Relaxed structures: PuPd5Al2

In PuPd5Al2, one Pu atom in 4 was replaced by Ca or Sc. All runs used one cell of 32 atoms, in which the atoms and the lattice relaxed.

PuPd5Al2 (C2/m), spin-polarized, relaxed in PBEsol:
{"group": "C2/m", "cell": {"a": 5.814, "b": 5.815, "c": 7.961, "beta": 111.4}, "sites": [["Al", "4i", 0.2472, 0.5, 0.4942], ["Pd", "2b", 0, 0.5, 0], ["Pd", "8j", 0.105, 0.25, 0.7101], ["Pu", "2a", 0, 0, 0]]}

Sc substituting for Pu in PuPd5Al2 (C2/m), 1 in 4, spin-polarized, relaxed in PBEsol:
{"group": "C2/m", "cell": {"a": 11.567, "b": 11.564, "c": 7.921, "beta": 111.39}, "sites": [["Al", "4i", 0.1258, 0, 0.5068], ["Al", "4i", 0.1279, 0.5, 0.5078], ["Al", "8j", 0.1239, 0.2491, 0.4955], ["Pd", "4g", 0, 0.2463, 0], ["Pd", "4i", 0.2463, 0, 0.9997], ["Pd", "8j", 0.0518, 0.1232, 0.7155], ["Pd", "8j", 0.0526, 0.3746, 0.7106], ["Pd", "8j", 0.194, 0.1232, 0.2844], ["Pd", "8j", 0.1974, 0.3746, 0.2895], ["Pu", "2b", 0, 0.5, 0], ["Pu", "4e", 0.25, 0.25, 0], ["Sc", "2a", 0, 0, 0]]}
